Sb2TeO6 (Cmce)

Sb2TeO6 was modelled from Bi2TeO6 (Cmce) by replacing Bi by Sb.

How was it computed?
We optimised the atoms and lattice with plane-wave PBEsol in VASP, keeping the symmetry. We then ran the hybrid HSE06 (VASP) on the result. For comparison we relaxed it with the machine-learned potential MACE-MPA-0+D3(BJ).

Computing times, on virtual CPUs of a shared Intel Xeon server
Method | k-points | One run
PBEsol (VASP) | 4×4×4 | 3.8 min on 2 CPUs
r2SCAN (VASP) | 4×4×4 | 2.2 min on 8 CPUs
TASK (VASP) | 4×4×4 | 6 min on 2 CPUs
revM11 (VASP) | 2×2×2 | 9.9 min on 8 CPUs
HSE06 (VASP) | 2×2×2 | 8.8 min on 8 CPUs
MACE-MPA-0+D3(BJ) | n/a | 1.2 s on 1 CPU
One run is the wall time to compute the 18-atom cell from scratch, at fixed geometry with those k-points, plus any analysis of its bands, orbitals and charges, which differs between methods.

A machine-learned potential finds that this structure, once disturbed, distorts and gains at least 39 meV per atom. Spin-orbit coupling is left out of the properties listed below, though the crystal holds Sb and Te. Optical values are for the mean permittivity over polarisations, from direct transitions, broadened by 0.1 eV or more, and lack excitons, local fields and phonons. They have a k-mesh of their own (6×6×6), which can leave them a few per cent off. For HSE06 they come from the transitions of PBEsol, all moved by the difference between the direct gaps, which can jump by a few tenths of an eV where that gap changes its k-point or its bands. The onset of absorption is not the band gap. In tests on known crystals, it was typically 23% too low in PBEsol and 8% too low in r2SCAN, but 9% too high with the hybrid HSE06. A review of the runs doubts the band gap and onset of strong absorption (10 per μm) from r2SCAN (VASP), as this method may have relaxed the cell to another structure than the given one.

What does the calculation predict?
Band gap (eV): PBEsol gives 0.81, HSE06 gives 1.91
Formation energy (eV/atom): PBEsol gives −1.216, MACE-MPA-0+D3(BJ) gives −1.374
Volume per atom (Å³): PBEsol gives 13.17, MACE-MPA-0+D3(BJ) gives 13.89
Onset of strong absorption (10 per μm), in eV: PBEsol gives 2.22, HSE06 gives 3.20

In PBEsol the gap is indirect; the valence edge is mainly O p and Sb s; the conduction edge is mainly O p and Te s. revM11 typically makes a semiconductor's gap 4.3 eV too wide. The hybrid revM11 in the program VASP disagrees on the band gap, giving 7.17 eV.

What is known of its stability?
At 0 K, MACE-MPA-0+D3(BJ) finds it unstable, with imaginary vibration at the zone centre (down to 110i cm⁻¹).

Where are the atoms?
{"space_group": "Cmce (No. 64)", "abc_angstrom": [5.341, 16.953, 5.238], "angles": [90, 90, 90], "sites": [["O", "8e", 0.25, 0.24, 0.25], ["O", "8e", 0.25, 0.4664, 0.25], ["O", "8f", 0, 0.1078, 0.1014], ["Te", "4a", 0, 0, 0], ["Sb", "8f", 0, 0.1736, 0.4633]]}